Crystal record: Ge3HfTi2O9 (P4/mmm)

This crystal was modelled from Pb3HfTi2O9 (P4/mmm; itself made from PbTiO3 by substitution) by replacing Pb by Ge.

Method
VASP relaxed the cell in PBE, with PBE PAW potentials (O, Ti_sv, Ge_d, Hf_pv), a 520 eV cutoff, Gaussian smearing of 0.02 eV. That geometry also served for the hybrid HSE06 (VASP). A copy was also relaxed with the machine-learned potential MACE-MPA-0.

Computing times, on virtual CPUs of a shared server
Method | k-points | One run
PBE (VASP) | 6×6×2 | 4.6 min on 1 CPU
r2SCAN (VASP) | 6×6×2 | 3.1 min on 6 CPUs
HSE06 (VASP) | 4×4×1 | 7.3 min on 4 CPUs
MACE-MPA-0 | n/a | under 1 s on 1 CPU
One run is the wall time to compute the 15-atom cell from scratch, at fixed geometry with those k-points, plus any analysis of its bands, orbitals and charges, which differs between methods.

A machine-learned potential finds that this structure, once disturbed, distorts and gains at least 285 meV per atom. The HSE06 k-mesh misses a band edge, which was reached by a step of 0.19 eV along the PBE bands.

Structure
data_Ge3HfTi2O9
_symmetry_space_group_name_H-M 'P4/mmm'
_symmetry_Int_Tables_number 123
_cell_length_a 3.981
_cell_length_b 3.981
_cell_length_c 11.791
_cell_angle_alpha 90
_cell_angle_beta 90
_cell_angle_gamma 90
loop_
_atom_site_label
_atom_site_fract_x
_atom_site_fract_y
_atom_site_fract_z
O1 0 0.5 0.1629
O2 0.5 0.5 0
O3 0 0.5 0.5
O4 0.5 0.5 0.3228
Ti1 0.5 0.5 0.1638
Hf1 0.5 0.5 0.5
Ge1 0 0 0
Ge2 0 0 0.3148

Stability
At 0 K, MACE-MPA-0 finds it unstable, with imaginary vibration at the zone centre (down to 263i cm⁻¹).

Properties
Property | Method and value
Band gap (eV) | PBE gives 1.04, HSE06 gives 2.34
Formation energy (eV/atom) | PBE gives −2.048, MACE-MPA-0 gives −2.155
Volume per atom (Å³) | PBE gives 12.46, MACE-MPA-0 gives 12.70
Harmonic-mean electron mass (m_e) | PBE gives 0.275
Harmonic-mean hole mass (m_e) | PBE gives 1.59

In PBE the gap is indirect; the valence edge is mainly O p; the conduction edge is mainly Ge p.